Cubic MnTcF6 from first principles

The starting structure is a calculated one, made by putting other elements into a structure from the Materials Project or the Crystallography Open Database and relaxing it with the learned potential PET-OMat.

Method
PBEsol: plane-wave DFT (VASP), gave the structure
HSE06: hybrid DFT (VASP), at the PBEsol geometry
PBEsol+U: plane-wave DFT (Quantum ESPRESSO; U = 4 eV on Mn 3d with ortho-atomic projectors), relaxed for itself

Computing times, on virtual CPUs of a shared Intel Xeon server
Method | k-points | One run
PBEsol (VASP) | 6×6×6 | not given
PBEsol+U (Quantum ESPRESSO) | 6×6×6 | 87 s on 4 CPUs
r2SCAN (VASP) | 6×6×6 | not given
TASK (VASP) | 6×6×6 | not given
r2SCAN0 (VASP) | 3×3×3 | not given
HSE06 (VASP) | 3×3×3 | not given
HSE06+BSE (VASP) | 6×6×6 | not given
One run is the wall time to compute the 8-atom cell from scratch, at fixed geometry with those k-points, plus any analysis of its bands, orbitals and charges, which differs between methods. Semilocal runs correct the energies, forces and stresses of r2SCAN0 (VASP) for a coarse k-mesh, and a single run's time leaves them out. The time of a method with +BSE in its name includes its semilocal bands and screening, but not the run whose gap it borrows.

A machine-learned potential finds that this structure, once disturbed, distorts and gains at least 6 meV per atom. The formation energy's elemental references include antiferromagnetic fcc Mn. The spins were started parallel.

Structure
The crystal is cubic (Fm-3m). Its primitive cell in extended XYZ format, in Å:
8
Lattice="0 3.9972 3.9972 3.9972 0 3.9972 3.9972 3.9972 0" pbc="T T T"
F 2.062 3.997 3.997
F 5.932 3.997 3.997
F 3.997 2.062 3.997
F 3.997 5.932 3.997
F 3.997 3.997 2.062
F 3.997 3.997 5.932
Mn 0 0 0
Tc 3.997 3.997 3.997

Properties
Band gap (eV): PBEsol gives 1.07, HSE06 gives 3.53
Formation energy (eV/atom): PBEsol gives −2.212
Spin moment per atom (μB): PBEsol gives 0.25, HSE06 gives 0.25, PBEsol+U gives 0.25
Volume per atom (Å³): PBEsol gives 15.97, PBEsol+U gives 16.40

In PBEsol the valence edge is mainly Mn d; the conduction edge is mainly Tc d. In ABINIT, PBEsol gives a band gap of 1.17 eV. r2SCAN0 typically makes a semiconductor's gap 0.7 eV too wide. The hybrid r2SCAN0 in the program VASP disagrees on the band gap, giving 5.26 eV. Excitons were added by the Bethe-Salpeter equation (HSE06+BSE, in VASP), on r2SCAN bands moved rigidly to the gap of HSE06. In tests, such excitons' binding energies lay 10 to 90% above those of published calculations. The ions are held still. In a polar crystal their screening weakens the real binding, at times severalfold if it is well under 1 eV. In a magnet the binding energy is rough, and excitons that flip a spin are left out. In HSE06+BSE, the lowest direct exciton's binding energy is 2.12 eV. The binding energy counts from the smallest direct gap, and that exciton is dark or weak.

Stability
At 0 K, PBEsol finds it unstable, with imaginary vibration at the zone centre (down to 58i cm⁻¹).